Crystal record: Ga2AlInAs3Sb (Pmm2)

Ga2AlInAs3Sb was modelled from Ga2Al2As3Sb (Pmm2; itself made from AlAs by substitution) by replacing 50% of the Al by In in an ordered pattern.

PBEsol: plane-wave DFT (VASP), gave the structure
PET-OMAD-S: machine-learned potential, relaxed for itself

Computing times, on virtual CPUs of a shared server
Method | k-points | One run
PBEsol (VASP) | 10×5×7 | 5.1 min on 1 CPU
TPSS (VASP) | 10×5×7 | 2.4 min on 8 CPUs
PET-OMAD-S | n/a | under 1 s on 1 CPU
One run is the wall time to compute the 8-atom cell from scratch, at fixed geometry with those k-points, plus any analysis of its bands, orbitals and charges, which differs between methods.

The density of states is a broadened average over interpolated bands, and can be 20% or more from the value at the Fermi level itself.

The crystal is orthorhombic (Pmm2). Its primitive cell in extended XYZ format, in Å:
8
Lattice="-4.1423 0 0 0 8.3482 0 0 0 -5.878" pbc="T T T"
In -2.071 4.174 -3.11
Al -2.071 0 -2.894
Ga 0 6.433 -5.834
Ga 0 1.916 -5.834
As -2.071 6.434 -4.454
As -2.071 1.914 -4.454
As 0 0 -1.509
Sb 0 4.174 -1.302

Property | Method and value
Formation energy (eV/atom) | PBEsol gives −0.238, PET-OMAD-S gives −0.242
Volume per atom (Å³) | PBEsol gives 25.41, PET-OMAD-S gives 25.36
Bulk modulus (GPa) | PET-OMAD-S gives 57
Density of states within 0.4 eV of E_F (states/eV per atom) | PBEsol gives 0.03

It has no band gap in PBEsol.

At 0 K, PET-OMAD-S finds no imaginary vibration in a supercell of 32 atoms.